Crystal record: InGa5As6 (Pm)

The starting structure is that of GaAs (F-43m), with 1/6 of the Ga replaced by In in one ordered arrangement.

Method
Our DFT code relaxed the cell in PBEsol, with our DFT code's soft PAW datasets, plane waves to 420 eV, Gaussian smearing of 0.02 eV. A copy was also relaxed with the machine-learned potential MACE-MPA-0.

Computing times, on virtual CPUs of a shared Intel Xeon (Granite Rapids) server
Method | k-points | One run
PBEsol (our DFT code) | 4×6×3 | 2 min on 2 CPUs
r2SCAN (GPAW) | 4×6×3 | not given
HSEsol (our DFT code) | 2×4×2 | 3.3 min on 4 CPUs
MACE-MPA-0 | n/a | under 1 s on 1 CPU
One run is the wall time to compute the 12-atom cell from scratch, at fixed geometry with those k-points, plus any analysis of its bands, orbitals and charges, which differs between methods.

Structure
The crystal is monoclinic (Pm). Its primitive cell in POSCAR format:
InGa5As6
1.0
7.0182 0 0.0001
0 -4.0534 0
-0.0001 0 -9.9246
Ga As In
5 6 1
Direct
0.0036 0 0.0066
0.4972 0.5 0.9994
0.6636 0 0.3263
0.1692 0.5 0.334
0.3335 0 0.6662
0.0019 0 0.2545
0.4974 0.5 0.2459
0.6522 0 0.5725
0.1805 0.5 0.5805
0.3331 0 0.9152
0.8344 0.5 0.9308
0.8336 0.5 0.6681

In has 4 As at 2.57 to 2.61 Å; Ga has 4 As at 2.42 to 2.48 Å.

Properties
Property | Method and value
Formation energy (eV/atom) | PBEsol gives −0.282, MACE-MPA-0 gives −0.319
Bulk modulus (GPa) | PBEsol gives 66, MACE-MPA-0 gives 59
Shear modulus (GPa) | PBEsol gives 39, MACE-MPA-0 gives 28

The tight-binding model GFN1-xTB has no result, as it failed a test of convergence.

Stability
At 0 K, PBEsol finds no imaginary vibration at the zone centre.